Relaxed structures: GaAl2

Shear strain was applied to GaAl2 between [1-100] and [0001]. The strain is the decrease of the right angle between them, in hundredths of a radian. Indices refer to the conventional cell of the ordered crystal (P-3m1). On the cubic axes of the simpler crystal in which Al and Ga aren't told apart, [0001] is of the type <111> and [1-100] is of the type <211>. Only the atoms relaxed in the strained cells.

GaAl2 (P-3m1), unstable to distortion according to a learned potential, relaxed in PBEsol (GPAW):
{"group": "P-3m1", "cell": {"a": 2.87, "c": 14.085}, "sites": [["Al", "2c", 0, 0, 0.2464], ["Al", "2d", "1/3", "2/3", 0.9177], ["Ga", "2d", "1/3", "2/3", 0.4141]]}

GaAl2 (P-3m1), +1.5% shear strain between [1-100] and [0001], relaxed in PBEsol (GPAW):
{"group": "C2/m", "cell": {"a": 4.971, "b": 2.87, "c": 14.086, "beta": 90.86}, "sites": [["Al", "4i", 0.0068, 0, 0.2465], ["Al", "4i", 0.1642, 0.5, 0.9177], ["Ga", "4i", 0.1751, 0.5, 0.4142]]}

GaAl2 (P-3m1), +3% shear strain between [1-100] and [0001], relaxed in PBEsol (GPAW):
{"group": "C2/m", "cell": {"a": 4.971, "b": 2.87, "c": 14.087, "beta": 91.72}, "sites": [["Al", "4i", 0.0205, 0, 0.2463], ["Al", "4i", 0.1582, 0.5, 0.9178], ["Ga", "4i", 0.2032, 0.5, 0.4135]]}

GaAl2 (P-3m1), +4.5% shear strain between [1-100] and [0001], relaxed in PBEsol (GPAW):
{"group": "C2/m", "cell": {"a": 4.972, "b": 2.87, "c": 14.089, "beta": 92.58}, "sites": [["Al", "4i", 0.0285, 0, 0.2462], ["Al", "4i", 0.1551, 0.5, 0.9179], ["Ga", "4i", 0.219, 0.5, 0.4131]]}
